Relaxed structures from a DFT study of interstitial Cl in SiC (F-43m)

They can include metastable forms, forms that only their symmetry keeps from distorting, and reference structures, such as a clean host or a free molecule. Many lattices were held, and may come from another functional.

A supercell with the defect (32 C, 1 Cl and 32 Si atoms, charge +1), relaxed in r2SCAN:
65
Lattice="0 8.7081 0 -8.7081 0 0 0 0 8.7081" pbc="T T T"
Si -2.202 2.206 0
Si -4.265 4.267 0.01
Si -4.321 8.695 0.013
Si -6.128 6.011 0.398
C -7.637 1.096 1.075
C -3.258 1.09 1.089
C -5.426 3.245 1.101
C -1.087 3.262 1.084
C -3.23 5.415 1.103
C -1.073 7.622 1.06
C -7.609 5.319 1.174
C -5.265 7.559 1.262
Si -4.336 2.163 2.19
Si -0.003 2.182 2.174
Si -2.15 4.338 2.189
Si -8.687 6.53 2.17
Si -6.513 8.695 2.205
Si -2.171 8.705 2.178
Si -6.517 4.267 2.262
Si -4.239 6.486 2.288
C -1.099 1.097 3.245
C -5.437 1.09 3.269
C -7.631 3.251 3.282
C -3.258 3.264 3.268
C -5.424 5.415 3.296
C -1.075 5.45 3.26
C -7.615 7.612 3.262
C -3.22 7.622 3.306
Si -0.021 0.013 4.316
Si -6.527 2.206 4.325
Si -2.18 2.178 4.346
Si -4.338 4.338 4.376
Si -8.707 4.357 4.351
Si -6.53 6.522 4.357
Si -2.171 6.53 4.355
Si -4.348 8.705 4.355
C -7.662 1.182 5.337
C -3.282 1.097 5.428
C -5.442 3.262 5.44
C -1.104 3.29 5.422
C -1.13 7.639 5.396
C -7.613 5.443 5.454
C -3.266 5.45 5.452
C -5.466 7.622 5.453
Si -6.57 0.145 6.35
Si -0.088 6.515 6.439
Si -2.21 0.013 6.506
Si -4.352 2.182 6.524
Si -0.028 2.213 6.498
Si -6.531 4.329 6.535
Si -2.176 4.357 6.527
Si -4.357 6.53 6.548
C -7.988 7.941 7.247
C -5.451 1.096 7.597
C -1.189 1.181 7.573
C -7.625 3.255 7.609
C -3.244 3.251 7.603
C -5.352 5.319 7.626
C -1.073 5.443 7.622
C -3.264 7.612 7.62
Cl -6.833 7.667 8.401
Si -0.176 0.145 8.665
Si -6.534 2.178 8.7
Si -8.7 4.329 8.703
Si -2.169 6.522 8.705

A supercell with the defect (108 C, 1 Cl and 108 Si atoms, charge +1), relaxed in r2SCAN:
217
Lattice="0 13.0622 0 -13.0622 0 0 0 0 13.0622" pbc="T T T"
Si -6.528 2.179 0.001
Si -8.703 4.349 0.003
Si -4.365 4.365 0.001
Si -10.879 6.513 0.006
Si -6.5 6.501 0.008
Si -2.181 6.528 0.001
Si -8.597 8.595 0.018
Si -13.052 8.678 0.002
Si -4.348 8.704 0.002
Si -6.519 10.873 0.011
Si -8.677 13.051 0.017
Si -10.472 10.353 0.414
C -11.996 1.099 1.07
C -7.613 1.088 1.097
C -3.27 1.094 1.086
C -9.798 3.262 1.087
C -5.441 3.264 1.09
C -1.101 3.275 1.086
C -11.973 5.437 1.092
C -7.608 5.43 1.095
C -3.266 5.441 1.09
C -9.773 7.588 1.113
C -5.424 7.604 1.095
C -1.088 7.612 1.09
C -7.578 9.756 1.115
C -3.259 9.798 1.084
C -5.439 11.97 1.093
C -1.072 11.98 1.057
C -11.955 9.656 1.195
C -9.616 11.906 1.268
Si -2.177 0.004 2.175
Si -8.706 2.177 2.179
Si -4.356 2.178 2.181
Si -0.006 2.192 2.178
Si -10.882 4.349 2.181
Si -6.523 4.345 2.185
Si -2.182 4.357 2.181
Si -8.683 6.502 2.202
Si -4.342 6.523 2.185
Si -0.004 6.516 2.185
Si -6.494 8.678 2.202
Si -2.173 8.707 2.175
Si -13.04 10.882 2.174
Si -4.347 10.88 2.179
Si -10.868 13.05 2.208
Si -6.517 13.058 2.191
Si -10.868 8.595 2.288
Si -8.579 10.834 2.306
C -9.788 1.088 3.272
C -5.438 1.089 3.269
C -1.086 1.088 3.261
C -11.974 3.266 3.268
C -7.617 3.26 3.268
C -3.267 3.265 3.264
C -9.791 5.43 3.277
C -5.436 5.437 3.27
C -1.093 5.439 3.268
C -11.982 7.564 3.32
C -7.602 7.603 3.283
C -3.257 7.618 3.267
C -9.77 9.756 3.307
C -5.424 9.788 3.279
C -1.079 9.798 3.256
C -11.964 11.961 3.266
C -7.552 11.969 3.333
C -3.26 11.973 3.261
Si -2.181 2.179 4.349
Si -4.351 0 4.354
Si 0 -0.001 4.351
Si -10.883 2.179 4.356
Si -6.529 2.175 4.356
Si -8.7 4.345 4.361
Si -4.352 4.352 4.356
Si -0.002 4.355 4.354
Si -10.878 6.501 4.385
Si -6.517 6.519 4.368
Si -2.176 6.53 4.356
Si -8.683 8.678 4.391
Si -4.34 8.701 4.363
Si -0.002 8.703 4.364
Si -10.874 10.872 4.366
Si -6.49 10.874 4.395
Si -2.173 10.884 4.351
Si -8.694 13.058 4.368
C -11.975 1.088 5.438
C -7.616 1.089 5.447
C -3.272 1.093 5.433
C -9.795 3.264 5.444
C -5.445 3.266 5.441
C -1.096 3.271 5.432
C -11.977 5.438 5.449
C -7.616 5.437 5.449
C -3.267 5.445 5.44
C -5.436 7.617 5.45
C -1.091 7.621 5.444
C -11.972 9.792 5.446
C -3.259 9.797 5.445
C -9.793 11.97 5.446
C -1.089 11.974 5.438
C -9.791 7.604 5.461
C -7.606 9.788 5.462
C -5.426 11.974 5.459
Si -10.886 0.003 6.528
Si -6.531 0 6.533
Si -2.19 0.005 6.515
Si -8.704 2.178 6.529
Si -4.36 2.18 6.524
Si -0.008 2.19 6.513
Si -10.884 4.365 6.52
Si -6.529 4.352 6.533
Si -2.182 4.36 6.523
Si -8.7 6.524 6.543
Si -4.351 6.53 6.534
Si -0.002 6.534 6.529
Si -10.883 8.704 6.537
Si -6.522 8.701 6.545
Si -2.176 8.707 6.532
Si -8.705 10.881 6.538
Si -4.353 10.884 6.532
Si -0.004 10.885 6.528
C -9.8 1.095 7.615
C -5.452 1.093 7.614
C -1.113 1.109 7.589
C -11.985 3.301 7.581
C -7.621 3.265 7.618
C -3.278 3.276 7.607
C -9.796 5.441 7.619
C -5.445 5.445 7.618
C -1.097 5.455 7.609
C -11.974 7.62 7.621
C -7.618 7.619 7.628
C -3.266 7.624 7.619
C -9.801 9.798 7.626
C -5.441 9.797 7.627
C -1.09 9.798 7.62
C -11.982 11.98 7.617
C -7.625 11.973 7.626
C -3.285 11.98 7.601
Si -10.891 2.239 8.646
Si -8.71 0.005 8.708
Si -4.37 0.005 8.694
Si -0.033 0.029 8.659
Si -6.536 2.179 8.704
Si -2.196 2.194 8.688
Si -8.704 4.357 8.702
Si -4.361 4.36 8.702
Si -0.01 4.373 8.687
Si -10.884 6.528 8.704
Si -6.529 6.531 8.709
Si -2.182 6.536 8.703
Si -8.71 8.707 8.712
Si -4.353 8.707 8.709
Si -0.002 8.703 8.706
Si -10.896 10.888 8.705
Si -6.534 10.884 8.712
Si -2.213 10.891 8.672
C -12.024 1.206 9.677
C -1.159 12.002 9.727
C -7.625 1.089 9.799
C -3.296 1.108 9.772
C -9.799 3.275 9.784
C -5.453 3.271 9.789
C -1.118 3.302 9.767
C -11.978 5.445 9.789
C -7.617 5.439 9.792
C -3.276 5.455 9.788
C -9.795 7.612 9.797
C -5.442 7.622 9.794
C -1.089 7.619 9.797
C -11.971 9.8 9.813
C -7.629 9.798 9.806
C -3.265 9.798 9.796
C -9.829 11.98 9.813
C -5.447 11.974 9.796
Si -10.932 0.162 10.696
Si -0.038 2.236 10.846
Si -0.108 10.877 10.777
Si -6.534 0 10.884
Si -2.226 0.028 10.851
Si -8.707 2.192 10.878
Si -4.372 2.19 10.877
Si -10.888 4.358 10.876
Si -6.53 4.355 10.883
Si -2.197 4.373 10.875
Si -8.701 6.516 10.881
Si -4.356 6.534 10.883
Si -0.004 6.524 10.881
Si -10.883 8.678 10.895
Si -6.522 8.704 10.883
Si -2.179 8.702 10.883
Si -8.711 10.883 10.907
Si -4.357 10.885 10.881
C -12.359 12.31 11.588
C -1.208 1.206 11.923
C -9.815 1.1 11.951
C -5.447 1.089 11.972
C -11.988 3.275 11.96
C -7.617 3.266 11.974
C -3.304 3.301 11.962
C -9.793 5.437 11.974
C -5.437 5.438 11.97
C -1.096 5.445 11.97
C -11.969 7.603 11.978
C -7.566 7.564 11.966
C -3.264 7.619 11.974
C -9.691 9.657 11.992
C -5.44 9.792 11.975
C -1.073 9.8 11.977
C -7.619 11.962 11.984
C -3.268 11.98 11.965
Cl -11.202 11.999 12.745
Si -0.188 0.162 13.015
Si -4.357 0.003 13.061
Si -10.897 2.194 13.05
Si -2.238 2.239 13.056
Si -0.009 4.358 13.059
Si -2.18 10.888 13.051

A supercell with the defect (32 C, 1 Cl and 32 Si atoms, charge +1), relaxed in HSE06 with r2SCAN's correction to the forces for the k-mesh:
65
Lattice="0 8.6873 0 -8.6873 0 0 0 0 8.6873" pbc="T T T"
Si -2.199 2.2 0.002
Si -4.255 4.256 0.01
Si -4.316 8.673 0.014
Si -6.112 5.999 0.402
C -7.622 1.09 1.075
C -3.254 1.084 1.089
C -5.417 3.238 1.1
C -1.088 3.252 1.084
C -3.228 5.4 1.102
C -1.074 7.602 1.06
C -7.593 5.305 1.174
C -5.256 7.536 1.262
Si -4.328 2.158 2.185
Si -0.005 2.177 2.17
Si -2.147 4.328 2.185
Si -8.667 6.515 2.164
Si -6.5 8.673 2.198
Si -2.168 8.683 2.174
Si -6.503 4.256 2.259
Si -4.228 6.47 2.286
C -1.1 1.092 3.239
C -5.428 1.084 3.263
C -7.618 3.241 3.277
C -3.254 3.254 3.263
C -5.414 5.4 3.289
C -1.075 5.436 3.255
C -7.6 7.592 3.257
C -3.214 7.602 3.303
Si -0.022 0.012 4.307
Si -6.512 2.2 4.315
Si -2.177 2.172 4.337
Si 0 4.348 4.341
Si -6.516 6.507 4.347
Si -2.166 6.514 4.347
Si -4.34 8.683 4.345
Si -4.328 4.328 4.367
C -7.649 1.178 5.326
C -3.278 1.091 5.417
C -5.433 3.252 5.429
C -1.105 3.28 5.412
C -7.597 5.428 5.444
C -3.262 5.436 5.442
C -5.457 7.601 5.443
C -1.129 7.618 5.389
Si -6.555 0.147 6.334
Si -0.087 6.5 6.426
Si -2.206 0.012 6.492
Si -4.343 2.176 6.509
Si -0.03 2.207 6.484
Si -6.517 4.318 6.52
Si -2.172 4.348 6.513
Si -4.349 6.514 6.534
C -7.965 7.921 7.239
C -5.442 1.089 7.582
C -1.191 1.178 7.556
C -7.61 3.245 7.594
C -3.24 3.241 7.586
C -5.343 5.305 7.611
C -1.073 5.428 7.607
C -3.26 7.592 7.604
Cl -6.817 7.655 8.387
Si -0.18 0.148 8.646
Si -6.52 2.173 8.681
Si -8.68 4.319 8.684
Si -2.167 6.507 8.685

A supercell with the defect (32 C, 1 Cl and 32 Si atoms, charge +1), relaxed in PBEsol with r2SCAN's correction to the forces for the k-mesh:
65
Lattice="0 8.7165 0 -8.7165 0 0 0 0 8.7165" pbc="T T T"
Si -2.206 2.208 0.002
Si -4.269 4.27 0.008
Si -4.33 8.705 0.013
Si -6.121 6.005 0.414
C -7.648 1.093 1.079
C -3.265 1.089 1.093
C -5.437 3.25 1.102
C -1.092 3.263 1.088
C -3.24 5.419 1.105
C -1.078 7.626 1.064
C -7.624 5.322 1.179
C -5.271 7.569 1.267
Si -4.343 2.167 2.192
Si -0.005 2.184 2.178
Si -2.154 4.342 2.192
Si -8.697 6.537 2.17
Si -6.523 8.705 2.205
Si -2.176 8.713 2.18
Si -6.527 4.269 2.267
Si -4.241 6.489 2.295
C -5.447 1.089 3.273
C -1.104 1.095 3.25
C -7.646 3.251 3.29
C -3.265 3.266 3.273
C -5.435 5.418 3.299
C -1.079 5.455 3.265
C -7.626 7.618 3.267
C -3.225 7.629 3.314
Si -0.022 0.011 4.322
Si -6.533 2.208 4.33
Si -2.184 2.179 4.351
Si -4.343 4.342 4.381
Si -0.001 4.363 4.356
Si -6.539 6.529 4.361
Si -2.172 6.535 4.362
Si -4.355 8.713 4.359
C -7.676 1.181 5.344
C -3.289 1.095 5.435
C -5.451 3.263 5.447
C -1.11 3.291 5.429
C -1.131 7.644 5.408
C -7.623 5.445 5.461
C -3.274 5.455 5.459
C -5.475 7.627 5.461
Si -6.575 0.146 6.357
Si -2.213 0.012 6.513
Si -4.358 2.184 6.53
Si -0.03 2.214 6.505
Si -6.539 4.334 6.541
Si -2.18 4.363 6.534
Si -0.086 6.518 6.45
Si -4.365 6.538 6.554
C -7.993 7.946 7.263
C -5.46 1.093 7.608
C -1.195 1.182 7.58
C -7.637 3.256 7.619
C -3.25 3.251 7.61
C -5.36 5.324 7.63
C -1.079 5.444 7.633
C -3.271 7.618 7.629
Cl -6.83 7.683 8.427
Si -0.179 0.147 8.677
Si -6.543 2.18 8.709
Si -8.711 4.333 8.712
Si -2.175 6.529 8.713
